Crystal record: Fe2Tc2O7 (I41/amd)

The starting structure is that of Tc2Cd2O7 (Fd-3m), with Cd replaced by Fe.

Method
VASP relaxed the atoms and the lattice in PBE+U, with PBE PAW potentials (O, Fe_pv, Tc_pv), a 520 eV cutoff, Gaussian smearing of 0.05 eV, U = 5.3 eV on Fe d and 4×4×4 k-points along the computed cell's own vectors. r2SCAN was run once at that geometry, with no U, from the same starting spins. The spins are collinear and spin–orbit coupling is left out, so no moment has an orbital part. An atom's moment is the part within a sphere round it, so the atoms' moments needn't add up to the cell's. In a test, such moments on V to Ni lay typically 0.2 to 0.4 μB from measured ordered moments. In a test, a search of spin orders like the one below ended with antiparallel spins for three in four known antiferromagnets, and with parallel ones for seven in eight ferromagnets.

Computing times, on virtual CPUs of a shared Intel Xeon server
Method | k-points | Work | Runs | Total CPU time
PBE+U (VASP) | 4×4×4 | 1 cell of 22 atoms, relaxed | 16 | 21 h
r2SCAN (VASP) | 4×4×4 | 1 cell of 22 atoms, fixed geometry | 1 | 1.7 h
A total includes any relaxation, mostly from another method's geometry, and further runs for band edges, spin states, other properties or references, whose cells and meshes can differ.

A machine-learned potential finds that the relaxed structure, once disturbed, distorts and gains about 21 meV per atom or more. The relaxed crystal lies within 0.1 Å of the higher symmetry Fd-3m. In a test of crystals so near a higher symmetry, about one in twenty had stopped over 1 meV per atom short of its minimum. In a metal, r2SCAN tends to overstate moments. The PBE+U formation energy is against the pure elements, each relaxed by the same method but with no U on Fe. It includes the fitted corrections of Wang et al. (2021) that the Materials Project uses: −0.687 eV for each O and −2.256 eV for each Fe. In a test on known compounds, such values lay typically 0.05 eV per atom from measured enthalpies, and over 0.18 in one case of ten. It doesn't show whether the crystal is stable against other compounds.

Structure
The crystal is tetragonal (I41/amd). Its 22-atom cell in POSCAR format:
Fe2Tc2O7
1.0
0 5.0318 5.0311
5.0318 0 5.0311
5.0318 5.0318 0
O Fe Tc
14 4 4
Direct
0.2008 0.2008 0.7992
0.7992 0.7992 0.2008
0.1971 0.8029 0.1971
0.8029 0.1971 0.8029
0.8029 0.1971 0.1971
0.1971 0.8029 0.8029
0.0492 0.0492 0.4508
0.4508 0.4508 0.0492
0.0529 0.4471 0.0529
0.4471 0.0529 0.4471
0.4471 0.0529 0.0529
0.0529 0.4471 0.4471
0.75 0.75 0.75
0.5 0.5 0.5
0.125 0.625 0.625
0.625 0.125 0.625
0.625 0.625 0.125
0.625 0.625 0.625
0.625 0.125 0.125
0.125 0.625 0.125
0.125 0.125 0.625
0.125 0.125 0.125

Spin moments in μB, in the same order of atoms:
PBE+U: 0.00 0.00 0.00 0.00 0.00 0.00 0.00 0.00 0.00 0.00 0.00 0.00 0.00 0.00 3.76 3.76 −3.76 −3.76 1.10 1.10 −1.10 −1.10
r2SCAN: 0.05 −0.05 0.00 0.00 0.00 0.00 0.05 −0.05 0.00 0.00 0.00 0.00 0.00 0.00 3.86 3.86 −3.86 −3.86 1.74 1.74 −1.73 −1.73

Results
Property | Method and value
Net spin moment of the 22-atom cell | PBE+U gives 0.00 μB, r2SCAN gives 0.02 μB
Formation energy | PBE+U gives −1.677 eV/atom
Volume | PBE+U gives 11.58 Å³ per atom

In PBE+U the state given has antiparallel spins that cancel, and no gap or one of under 0.1 eV. Its spins started with sizes of 5 μB on Fe and 2 μB on Tc. The crystal was first relaxed from a start with parallel spins, and two other patterns of signs were then tried at that geometry. The lower lay 225 meV per atom of Fe or Tc below the first state, so it was relaxed in its turn and is the one given. The first had parallel spins, with a net moment of 23.30 μB for this cell. An order that wasn't tried may lie lower. The relaxation kept the symmetry of the atoms and their starting spins. Any distortions of under 0.02 Å were then averaged out. The crystal started in the space group Fd-3m and ended in I41/amd. That change may belong to this one state at 0 K, and need not be seen in a sample. r2SCAN reached another spin state than PBE+U did.